Relaxed structures: PtFe4Ni3

A uniaxial stress strained PtFe4Ni3 along [100]. Positive strain is tensile. Indices refer to the conventional cell of the ordered crystal (C2). The atoms and the rest of the lattice relaxed, so that the only stress is the imposed one.

PtFe4Ni3 (C2), spin-polarized, relaxed in PBEsol:
{"group": "C2", "cell": {"a": 5.068, "b": 10.136, "c": 4.369, "beta": 124.86}, "sites": [["Fe", "2a", 0, 0.2453, 0], ["Fe", "2a", 0, 0.5081, 0], ["Fe", "2b", 0, 0.1259, 0.5], ["Fe", "2b", 0, 0.3754, 0.5], ["Ni", "2a", 0, 0.0049, 0], ["Ni", "2a", 0, 0.7457, 0], ["Ni", "2b", 0, 0.6204, 0.5], ["Pt", "2b", 0, 0.8744, 0.5]]}

PtFe4Ni3 (C2), +1.5% uniaxial strain along [100], spin-polarized, relaxed in PBEsol:
{"group": "C2", "cell": {"a": 5.144, "b": 10.147, "c": 4.362, "beta": 125.58}, "sites": [["Fe", "2a", 0, 0.2452, 0], ["Fe", "2a", 0, 0.5081, 0], ["Fe", "2b", 0, 0.1258, 0.5], ["Fe", "2b", 0, 0.3753, 0.5], ["Ni", "2a", 0, 0.0049, 0], ["Ni", "2a", 0, 0.7456, 0], ["Ni", "2b", 0, 0.6206, 0.5], ["Pt", "2b", 0, 0.8744, 0.5]]}

PtFe4Ni3 (C2), +3% uniaxial strain along [100], spin-polarized, relaxed in PBEsol:
{"group": "C2", "cell": {"a": 5.22, "b": 10.165, "c": 4.353, "beta": 126.32}, "sites": [["Fe", "2a", 0, 0.2451, 0], ["Fe", "2a", 0, 0.5081, 0], ["Fe", "2b", 0, 0.1257, 0.5], ["Fe", "2b", 0, 0.3753, 0.5], ["Ni", "2a", 0, 0.0049, 0], ["Ni", "2a", 0, 0.7455, 0], ["Ni", "2b", 0, 0.6209, 0.5], ["Pt", "2b", 0, 0.8744, 0.5]]}

PtFe4Ni3 (C2), +4.5% uniaxial strain along [100], spin-polarized, relaxed in PBEsol:
{"group": "C2", "cell": {"a": 5.296, "b": 10.193, "c": 4.341, "beta": 127.11}, "sites": [["Fe", "2a", 0, 0.2449, 0], ["Fe", "2a", 0, 0.5082, 0], ["Fe", "2b", 0, 0.1256, 0.5], ["Fe", "2b", 0, 0.3753, 0.5], ["Ni", "2a", 0, 0.005, 0], ["Ni", "2a", 0, 0.7454, 0], ["Ni", "2b", 0, 0.6213, 0.5], ["Pt", "2b", 0, 0.8744, 0.5]]}

PtFe4Ni3 (C2), +4.5% uniaxial strain along [100], other dimensions held, spin-polarized, relaxed in PBEsol:
{"group": "C2", "cell": {"a": 5.296, "b": 10.136, "c": 4.434, "beta": 126.05}, "sites": [["Fe", "2a", 0, 0.2457, 0], ["Fe", "2a", 0, 0.5078, 0], ["Fe", "2b", 0, 0.1262, 0.5], ["Fe", "2b", 0, 0.3751, 0.5], ["Ni", "2a", 0, 0.0044, 0], ["Ni", "2a", 0, 0.7461, 0], ["Ni", "2b", 0, 0.6203, 0.5], ["Pt", "2b", 0, 0.8744, 0.5]]}
